Relaxed structures: PbCaZr2O6

In PbCaZr2O6, every Ca atom was replaced by Zn or Ba. Each began in the structure of PbCaZr2O6, and the atoms and the lattice relaxed within its symmetry.

PbBaZr2O6 (P4/mmm), unstable to distortion according to a learned potential, relaxed in PBEsol (VASP):
{"group": "P4/mmm", "cell": {"a": 5.892, "c": 4.169}, "sites": [["Ba", "1a", 0, 0, 0], ["O", "2f", 0, 0.5, 0], ["O", "4k", 0.2497, 0.2497, 0.5], ["Pb", "1c", 0.5, 0.5, 0], ["Zr", "2e", 0, 0.5, 0.5]]}
